Relaxed structures: Co6Ga5Ge

One point defect at a time was put into Co6Ga5Ge: Co vacancy (next to 6 Co, 6 Ga and 2 Ge); Co vacancy (next to 6 Co, 7 Ga and 1 Ge); Ga vacancy (site 1 of 3). The perfect cell has 36 atoms. Its lattice was held, and the atoms relaxed.

Co6Ga5Ge (Cmmm), spin-polarized, relaxed in r2SCAN:
{"group": "Cmmm", "cell": {"a": 4.037, "b": 12.126, "c": 5.711}, "sites": [["Co", "4k", 0, 0, 0.2576], ["Co", "8n", 0, 0.3364, 0.2516], ["Ga", "2b", 0, 0.5, 0], ["Ga", "4i", 0, 0.1668, 0], ["Ga", "4j", 0, 0.1704, 0.5], ["Ge", "2c", 0, 0.5, 0.5]]}

A neutral Co vacancy (next to 6 Co, 6 Ga and 2 Ge) in Co6Ga5Ge (Cmmm), 36-atom cell, spin-polarized, relaxed in r2SCAN:
35
Lattice="4.0366 0 -5.711 -6.0549 -6.063 0 -6.0549 6.063 0" pbc="T T T"
Ga -2.015 -4.085 -5.683
Ga -6.125 0 -5.673
Ga -2.013 0 -5.707
Ga 2.081 0 -5.676
Ga -2.015 4.085 -5.683
Co -4.064 -4.063 -4.259
Co -6.025 -2.001 -4.277
Co -2.02 -2.017 -4.274
Co 0.024 0 -4.258
Co -6.025 2.001 -4.277
Co -2.02 2.017 -4.274
Co -4.064 4.063 -4.259
Co -4.061 0 -4.247
Ga -2.023 -4.047 -2.887
Ge -10.044 0 -2.888
Ge -6.093 0 -2.881
Ge -2.025 0 -2.864
Ga -2.023 4.047 -2.887
Ga -6.064 -3.996 -2.848
Ga -4.024 -2.063 -2.835
Ga -4.024 2.063 -2.835
Ga -6.064 3.996 -2.848
Co -6.073 -1.974 -1.464
Co -4.036 0 -1.472
Co 0.01 0 -1.528
Co -6.073 1.974 -1.464
Co -4.036 -4.102 -1.43
Co -2.001 -1.975 -1.406
Co -8.083 0 -1.449
Co -2.001 1.975 -1.406
Co -4.036 4.102 -1.43
Ga -8.065 -2.025 -0.008
Ga -4.047 -2.022 -0.015
Ga -8.065 2.025 -0.008
Ga -4.047 2.022 -0.015

A neutral Co vacancy (next to 6 Co, 6 Ga and 2 Ge) in Co6Ga5Ge (Cmmm), 36-atom cell, spin-polarized, relaxed in PBEsol:
35
Lattice="4.0197 0 -5.6913 -6.0296 -6.0368 0 -6.0296 6.0368 0" pbc="T T T"
Ga -2.005 -4.094 -5.655
Ga -2.013 0 -5.686
Ga 2.098 0 -5.658
Ga -2.005 4.094 -5.655
Ga -6.117 0 -5.639
Co -4.048 -4.038 -4.258
Co -2.012 -2.003 -4.26
Co 0.006 0 -4.278
Co -2.012 2.003 -4.26
Co -4.048 4.038 -4.258
Co -6 -1.996 -4.249
Co -4.023 0 -4.202
Co -6 1.996 -4.249
Ga -2.015 -4.054 -2.886
Ge -9.984 0 -2.897
Ge -6.094 0 -2.873
Ge -2.009 0 -2.855
Ga -2.015 4.054 -2.886
Ga -6.031 -3.98 -2.845
Ga -4.013 -2.06 -2.824
Ga -4.013 2.06 -2.824
Ga -6.031 3.98 -2.845
Co 0.014 0 -1.56
Co -4.021 0 -1.463
Co -4.02 -4.085 -1.425
Co -6.047 -1.973 -1.432
Co -1.994 -1.971 -1.425
Co -8.053 0 -1.405
Co -6.047 1.973 -1.432
Co -1.994 1.971 -1.425
Co -4.02 4.085 -1.425
Ga -8.04 -2.016 0
Ga -4.024 -2.023 -0.015
Ga -8.04 2.016 0
Ga -4.024 2.023 -0.015

A neutral Co vacancy (next to 6 Co, 7 Ga and 1 Ge) in Co6Ga5Ge (Cmmm), 36-atom cell, spin-polarized, relaxed in r2SCAN:
35
Lattice="4.0366 0 -5.711 -6.0549 -6.063 0 -6.0549 6.063 0" pbc="T T T"
Ga -4.101 -2.026 -5.671
Ga 0.004 -2.024 -5.702
Ga -6.054 -0.067 -5.674
Ga 0.005 2.065 -5.686
Ga -1.961 4.039 -5.683
Co -4.008 -4.103 -4.28
Co -2.057 -1.984 -4.271
Co -6.056 1.945 -4.278
Co -2.046 1.959 -4.264
Co -3.997 4.079 -4.283
Co -8.085 0.02 -4.224
Co -4.023 0.019 -4.246
Co 0 0.029 -4.241
Ga -6.058 -3.941 -2.9
Ga -4.099 -2.063 -2.894
Ge -6.06 -0.035 -2.865
Ga -4.045 2.064 -2.851
Ga -6.059 3.996 -2.87
Ga -1.949 4.003 -2.905
Ge -4.045 -6.06 -2.845
Ga -2.008 -3.995 -2.835
Ge -2.006 -0.001 -2.835
Co -4.054 -4.067 -1.463
Co -8.078 -0.03 -1.458
Co -4.047 -0.014 -1.498
Co -4.025 4.078 -1.486
Co -6.064 -1.983 -1.399
Co -2.02 -1.982 -1.439
Co 0.014 -0.01 -1.442
Co -6.04 1.999 -1.408
Co -2.017 2.022 -1.437
Ga -6.047 -4.042 -0.009
Ga -6.048 0.002 -0.004
Ga -2.025 0.001 -0.015
Ga -8.085 2.025 -0.016

A neutral Co vacancy (next to 6 Co, 7 Ga and 1 Ge) in Co6Ga5Ge (Cmmm), 36-atom cell, spin-polarized, relaxed in PBEsol:
35
Lattice="4.0197 0 -5.6913 -6.0296 -6.0368 0 -6.0296 6.0368 0" pbc="T T T"
Ga -0.002 -2.015 -5.684
Ga -2.016 0.003 -5.688
Ga 0.005 2.081 -5.657
Ga -1.929 4.023 -5.662
Ga -4.099 -2.015 -5.636
Ga -6.027 -0.089 -5.644
Co -3.991 -4.09 -4.254
Co -2.036 1.946 -4.261
Co -6.032 1.954 -4.268
Co -3.996 4.057 -4.3
Co -2.033 -1.976 -4.232
Co -8.049 0.027 -4.221
Co -4.01 0.024 -4.209
Co -0.001 0.019 -4.229
Ga -6.032 -3.906 -2.897
Ga -4.101 -2.052 -2.881
Ge -6.034 -0.06 -2.866
Ga -6.028 3.979 -2.86
Ga -1.928 3.988 -2.91
Ge -4.019 -6.033 -2.846
Ga -2.005 -3.986 -2.826
Ge -2.006 0.007 -2.828
Ga -4.022 2.054 -2.846
Co -8.047 -0.027 -1.455
Co -4.027 -0.007 -1.46
Co 0.014 -0.007 -1.467
Co -4.002 4.066 -1.516
Co -4.035 -4.055 -1.433
Co -6.046 -1.974 -1.359
Co -2.01 -1.975 -1.431
Co -6.015 1.982 -1.425
Co -2.009 2.01 -1.433
Ga -6.03 -4.027 -0.004
Ga -2.007 0.008 -0.014
Ga -8.045 2.005 -0.014

A neutral Ga vacancy (site 1 of 3) in Co6Ga5Ge (Cmmm), 36-atom cell, spin-polarized, relaxed in r2SCAN (doubtful):
{"group": "C2/m", "cell": {"a": 12.11, "b": 12.126, "c": 6.994, "beta": 125.25}, "sites": [["Co", "4i", 0.0837, 0, 0.7435], ["Co", "4i", 0.0882, 0.5, 0.2617], ["Co", "4i", 0.2454, 0.5, 0.7434], ["Co", "8j", 0.0834, 0.1653, 0.2504], ["Co", "8j", 0.0842, 0.3356, 0.7514], ["Co", "8j", 0.248, 0.1628, 0.7458], ["Ga", "4g", 0, 0.334, 0], ["Ga", "4h", 0, 0.171, 0.5], ["Ga", "4i", 0.1651, 0.5, 0.0011], ["Ga", "8j", 0.1638, 0.164, 0.0013], ["Ga", "8j", 0.1663, 0.3294, 0.4999], ["Ge", "2d", 0, 0.5, 0.5], ["Ge", "4i", 0.1612, 0, 0.4803]]}

A neutral Ga vacancy (site 1 of 3) in Co6Ga5Ge (Cmmm), 36-atom cell, spin-polarized, relaxed in PBEsol:
{"group": "C2/m", "cell": {"a": 12.059, "b": 12.074, "c": 6.968, "beta": 125.23}, "sites": [["Co", "4i", 0.0838, 0, 0.7406], ["Co", "4i", 0.0866, 0.5, 0.257], ["Co", "4i", 0.2438, 0.5, 0.7389], ["Co", "8j", 0.084, 0.1652, 0.2522], ["Co", "8j", 0.084, 0.3354, 0.7504], ["Co", "8j", 0.2495, 0.1639, 0.7501], ["Ga", "4g", 0, 0.3328, 0], ["Ga", "4h", 0, 0.1698, 0.5], ["Ga", "4i", 0.167, 0.5, 0.0014], ["Ga", "8j", 0.1627, 0.1619, 0.0004], ["Ga", "8j", 0.1666, 0.3294, 0.499], ["Ge", "2d", 0, 0.5, 0.5], ["Ge", "4i", 0.1602, 0, 0.4828]]}
